Relaxed structures: Nb3Sb

Hydrostatic pressure was applied to Nb3Sb. The atoms and the lattice relaxed at each pressure.

Nb3Sb (Pm-3n), relaxed in WC (GPAW):
{"group": "Pm-3n", "cell": {"a": 5.238}, "sites": [["Nb", "6c", 0, 0.5, 0.25], ["Sb", "2a", 0, 0, 0]]}

Nb3Sb (Pm-3n), relaxed in LDA (SIESTA):
{"group": "Pm-3n", "cell": {"a": 5.22}, "sites": [["Nb", "6c", 0, 0.5, 0.25], ["Sb", "2a", 0, 0, 0]]}

Nb3Sb (Pm-3n), at 3 GPa, relaxed in PBEsol (our DFT code):
{"group": "Pm-3n", "cell": {"a": 5.21}, "sites": [["Nb", "6c", 0, 0.5, 0.25], ["Sb", "2a", 0, 0, 0]]}

Nb3Sb (Pm-3n), at 3 GPa, relaxed in WC (GPAW):
{"group": "Pm-3n", "cell": {"a": 5.211}, "sites": [["Nb", "6c", 0, 0.5, 0.25], ["Sb", "2a", 0, 0, 0]]}

Nb3Sb (Pm-3n), at 3 GPa, relaxed in LDA (SIESTA):
{"group": "Pm-3n", "cell": {"a": 5.194}, "sites": [["Nb", "6c", 0, 0.5, 0.25], ["Sb", "2a", 0, 0, 0]]}

Nb3Sb (Pm-3n), at 6 GPa, relaxed in PBEsol (our DFT code):
{"group": "Pm-3n", "cell": {"a": 5.185}, "sites": [["Nb", "6c", 0, 0.5, 0.25], ["Sb", "2a", 0, 0, 0]]}

Nb3Sb (Pm-3n), at 6 GPa, relaxed in WC (GPAW):
{"group": "Pm-3n", "cell": {"a": 5.186}, "sites": [["Nb", "6c", 0, 0.5, 0.25], ["Sb", "2a", 0, 0, 0]]}

Nb3Sb (Pm-3n), at 6 GPa, relaxed in LDA (SIESTA):
{"group": "Pm-3n", "cell": {"a": 5.171}, "sites": [["Nb", "6c", 0, 0.5, 0.25], ["Sb", "2a", 0, 0, 0]]}

Nb3Sb (Pm-3n), at 9 GPa, relaxed in PBEsol (our DFT code):
{"group": "Pm-3n", "cell": {"a": 5.161}, "sites": [["Nb", "6c", 0, 0.5, 0.25], ["Sb", "2a", 0, 0, 0]]}

Nb3Sb (Pm-3n), at 9 GPa, relaxed in WC (GPAW):
{"group": "Pm-3n", "cell": {"a": 5.162}, "sites": [["Nb", "6c", 0, 0.5, 0.25], ["Sb", "2a", 0, 0, 0]]}

Nb3Sb (Pm-3n), at 9 GPa, relaxed in r2SCAN (our DFT code):
{"group": "Pm-3n", "cell": {"a": 5.201}, "sites": [["Nb", "6c", 0, 0.5, 0.25], ["Sb", "2a", 0, 0, 0]]}

Nb3Sb (Pm-3n), at 9 GPa, relaxed in LDA (SIESTA):
{"group": "Pm-3n", "cell": {"a": 5.148}, "sites": [["Nb", "6c", 0, 0.5, 0.25], ["Sb", "2a", 0, 0, 0]]}
